Crystal record: Lu2CoGa3 (P63/mmc)

The starting structure is Materials Project mp-31190.

VASP relaxed the atoms and the lattice in PBE, with PBE PAW potentials (Co, Ga_d, Lu_3), a 520 eV cutoff, Gaussian smearing of 0.1 eV and 4×4×4 k-points along the computed cell's own vectors. The spins are collinear and spin–orbit coupling is left out, so no moment has an orbital part. An atom's moment is the part within a sphere round it, so the atoms' moments needn't add up to the cell's. In a test, a search of spin orders like the one below ended with antiparallel spins for three in four known antiferromagnets, and with parallel ones for seven in eight ferromagnets.

Computing times, on virtual CPUs of a shared Intel Xeon server
Method | k-points | Work | Runs | Total CPU time
PBE (VASP) | 4×4×4 | 1 cell of 24 atoms, relaxed | 5 | 7.3 h
A total includes any relaxation, mostly from another method's geometry, and further runs for band edges, spin states, other properties or references, whose cells and meshes can differ.

The PBE formation energy is against the pure elements, each relaxed by the same method, and has no fitted corrections. In a test on known compounds, such values lay typically 0.05 eV per atom from measured enthalpies, and over 0.18 in one case of ten. It doesn't show whether the crystal is stable against other compounds.

The crystal is hexagonal (P63/mmc). Its 24-atom cell in POSCAR format:
Lu2CoGa3
1.0
8.6511 0 0
-4.3256 7.4921 0
0 0 6.8266
Co Ga Lu
4 12 8
Direct
0.6667 0.3333 0.5212
0.6667 0.3333 0.9788
0.3333 0.6667 0.4788
0.3333 0.6667 0.0212
0.3455 0.1728 0.5461
0.8272 0.6545 0.9539
0.8272 0.1728 0.9539
0.8272 0.1728 0.5461
0.8272 0.6545 0.5461
0.6545 0.8272 0.4539
0.1728 0.3455 0.4539
0.1728 0.8272 0.4539
0.3455 0.1728 0.9539
0.1728 0.8272 0.0461
0.6545 0.8272 0.0461
0.1728 0.3455 0.0461
0 0 0.75
0 0 0.25
0.051 0.5255 0.75
0.4745 0.949 0.75
0.4745 0.5255 0.75
0.949 0.4745 0.25
0.5255 0.051 0.25
0.5255 0.4745 0.25

Spin moments in μB, in the same order of atoms:
PBE: 0.32 0.32 0.32 0.32 0.00 0.00 0.00 0.00 0.00 0.00 0.00 0.00 0.00 0.00 0.00 0.00 0.00 0.00 −0.04 −0.04 −0.04 −0.04 −0.04 −0.04

Property | Method and value
Net spin moment of the 24-atom cell | PBE gives 0.86 μB
Formation energy | PBE gives −0.574 eV/atom
Volume | PBE gives 18.44 Å³ per atom

In PBE the state given has parallel spins, and no gap or one of under 0.1 eV. Its spins started with sizes of 2.5 μB on Co. The crystal was first relaxed from a start with parallel spins, and two other patterns of signs were then tried at that geometry. The first state is the one given. The nearest other had antiparallel spins that cancel, and lay within 1 meV per atom of Co of it, above or below. So small a difference leaves the true order open. The relaxation kept the symmetry of the atoms and their starting spins. Any distortions of under 0.02 Å were then averaged out.

The measured lattice constant a is 8.659 Å (Gladyshevskii et al., 1992), while PBE gives 8.651 Å. The measured lattice constant c is 6.823 Å (Gladyshevskii et al., 1992), while PBE gives 6.827 Å.